Crystal record: LiSr4TaNb2O12 (I4/mmm)

This crystal was derived from LiSr4Ta3O12 (Im-3m) by replacing 66.7% of the Ta by Nb in an ordered pattern.

The geometry is from HSE06 (VASP, 520 eV cutoff) under symmetry constraints. Values from r2SCAN (VASP) and the machine-learned potential MACE-MPA-0 follow a separate relaxation.

Computing times, on virtual CPUs of a shared Intel Xeon server
Method | k-points | One run
HSE06 (VASP) | 3×3×3 | 24 min on 16 CPUs
r2SCAN (VASP) | 4×4×4 | 4.5 min on 2 CPUs
SCAN (VASP) | 4×4×4 | 7.2 min on 2 CPUs
mBEEF (VASP) | 4×4×4 | 2.9 min on 4 CPUs
DD-r2SCANH (VASP) | 2×2×2 | 4.9 min on 12 CPUs
MACE-MPA-0 | n/a | under 1 s on 1 CPU
One run is the wall time to compute the 20-atom cell from scratch, at fixed geometry with those k-points, plus any analysis of its bands, orbitals and charges, which differs between methods. One run of DD-r2SCANH (VASP) leaves out the run for its permittivity. Semilocal runs correct the energies, forces and stresses of HSE06 (VASP) for a coarse k-mesh, and a single run's time leaves them out.

A machine-learned potential finds that this structure, once disturbed, distorts and gains at least 30 meV per atom. The HSE06 k-mesh is coarse, which can put its gap about 0.05 eV off.

The crystal is tetragonal (I4/mmm). Its primitive cell in POSCAR format:
LiSr4TaNb2O12
1.0
-4.0226 4.0148 4.0148
4.0226 -4.0148 4.0148
4.0226 4.0148 -4.0148
Li O Sr Ta Nb
1 12 4 1 2
Direct
0 0 0
0.5 0.75 0.25
0.5 0.25 0.75
0.7502 0.5 0.2502
0.2498 0.5 0.7498
0.2498 0.7498 0.5
0.7502 0.2502 0.5
0 0.2627 0.2627
0 0.7373 0.7373
0.2649 0 0.2649
0.7351 0 0.7351
0.2649 0.2649 0
0.7351 0.7351 0
0.5 0.5 0.5
0.5 0 0
0 0 0.5
0 0.5 0
0 0.5 0.5
0.5 0 0.5
0.5 0.5 0

Band gap (eV): HSE06 gives 4.06, r2SCAN gives 2.88
Formation energy (eV/atom): HSE06 gives −2.986, r2SCAN gives −3.167, MACE-MPA-0 gives −2.957
Volume per atom (Å³): HSE06 gives 12.97, r2SCAN gives 13.04, MACE-MPA-0 gives 13.50
Harmonic-mean electron mass (m_e): r2SCAN gives 0.833

In HSE06 the gap is indirect; the conduction edge is mainly Nb d.

At 0 K, MACE-MPA-0 finds it unstable, with imaginary vibration at the zone centre (down to 148i cm⁻¹).